Relaxed structures: PbCd4Te5

In PbCd4Te5, every Pb atom was replaced by Mg or Sn. Each began in the structure of PbCd4Te5, and the atoms and the lattice relaxed within its symmetry.

MgCd4Te5 (R3m), relaxed in r2SCAN (VASP):
{"group": "R3m", "cell": {"a": 4.627, "c": 56.564}, "sites": [["Cd", "3a", 0, 0, 0.0007], ["Cd", "3a", 0, 0, 0.1998], ["Cd", "3a", 0, 0, 0.6002], ["Cd", "3a", 0, 0, 0.7995], ["Mg", "3a", 0, 0, 0.3996], ["Te", "3a", 0, 0, 0.051], ["Te", "3a", 0, 0, 0.25], ["Te", "3a", 0, 0, 0.4491], ["Te", "3a", 0, 0, 0.6504], ["Te", "3a", 0, 0, 0.8496]]}

SnCd4Te5 (R3m), unstable to distortion according to a learned potential, relaxed in r2SCAN (VASP):
{"group": "R3m", "cell": {"a": 4.639, "c": 59.883}, "sites": [["Cd", "3a", 0, 0, 0.0052], ["Cd", "3a", 0, 0, 0.1945], ["Cd", "3a", 0, 0, 0.4016], ["Cd", "3a", 0, 0, 0.7981], ["Sn", "3a", 0, 0, 0.5991], ["Te", "3a", 0, 0, 0.1467], ["Te", "3a", 0, 0, 0.3536], ["Te", "3a", 0, 0, 0.544], ["Te", "3a", 0, 0, 0.7502], ["Te", "3a", 0, 0, 0.957]]}

SnCd4Te5 (R3m), unstable to distortion according to a learned potential, relaxed in PBEsol (VASP):
{"group": "R3m", "cell": {"a": 4.596, "c": 59.166}, "sites": [["Cd", "3a", 0, 0, 0.2019], ["Cd", "3a", 0, 0, 0.5985], ["Cd", "3a", 0, 0, 0.8054], ["Cd", "3a", 0, 0, 0.9949], ["Sn", "3a", 0, 0, 0.401], ["Te", "3a", 0, 0, 0.043], ["Te", "3a", 0, 0, 0.2498], ["Te", "3a", 0, 0, 0.4558], ["Te", "3a", 0, 0, 0.6464], ["Te", "3a", 0, 0, 0.8532]]}
